Relaxed structures: Pb2SnTiO6

In Pb2SnTiO6, every Ti atom was replaced by Zr or Nb. Each began in the structure of Pb2SnTiO6, and the atoms and the lattice relaxed within its symmetry.

Pb2SnZrO6 (P4/mmm), held on the lattice of Pb2SnTiO6, relaxed in r2SCAN (VASP):
{"group": "P4/mmm", "cell": {"a": 4.021, "c": 7.995}, "sites": [["O", "2e", 0, 0.5, 0.5], ["O", "2f", 0, 0.5, 0], ["O", "2h", 0.5, 0.5, 0.2536], ["Pb", "2g", 0, 0, 0.2534], ["Sn", "1d", 0.5, 0.5, 0.5], ["Zr", "1c", 0.5, 0.5, 0]]}
